Computed properties of TlGaAlP3 (Imm2)

This crystal was modelled from InGaAlP3 (Imm2; itself made from GaP by substitution) by replacing In by Tl.

VASP relaxed the cell in PBEsol, with PBE PAW potentials (Al, P, Ga_d, Tl_d), a 520 eV cutoff, Gaussian smearing of 0.1 eV. That geometry also served for the hybrid HSE06@PBE (GPAW). A copy was also relaxed with the machine-learned potential MACE-MPA-0.

Computing times, on virtual CPUs of a shared server
Method | k-points | One run
PBEsol (VASP) | 9×9×9 | not given
rSCAN (GPAW) | 9×9×9 | 28 min on 4 CPUs
HSE06@PBE (GPAW) | 5×5×5 | 15 min on 2 CPUs
MACE-MPA-0 | n/a | under 1 s on 1 CPU
One run is the wall time to compute the 6-atom cell from scratch, at fixed geometry with those k-points, plus any analysis of its bands, orbitals and charges, which differs between methods.

Spin-orbit coupling is left out of the properties listed below, though the crystal holds Tl. The formation energy's elemental references include orthorhombic P.

The crystal is orthorhombic, Imm2 (No. 44), with a = 3.966 Å, b = 3.977 Å, c = 16.975 Å. Its sites are Al 2a (0, 0, 0.6717); P 2b (0, 1/2, 1/4), 2b (1/2, 0, 0.0956), 2b (1/2, 0, 0.4049); Ga 2a (0, 0, 0.3281); Tl 2a (0, 0, 0.9998). Al has 4 P at 2.37 to 2.39 Å; Tl has 4 P at 2.56 Å; Ga has 4 P at 2.37 to 2.39 Å.

Property | Method and value
Band gap (eV) | PBEsol gives 0.84, HSE06@PBE gives 1.62
Formation energy (eV/atom) | PBEsol gives −0.228, MACE-MPA-0 gives −0.272
Volume per atom (Å³) | PBEsol gives 22.31, MACE-MPA-0 gives 22.88
Bulk modulus (GPa) | MACE-MPA-0 gives 80
Harmonic-mean electron mass (m_e) | PBEsol gives 0.084
Harmonic-mean hole mass (m_e) | PBEsol gives 0.17

In PBEsol the gap is direct; the valence edge is mainly P p; the conduction edge is mainly P s, Tl s and Ga s.

At 0 K, MACE-MPA-0 finds no imaginary vibration in a supercell of 24 atoms.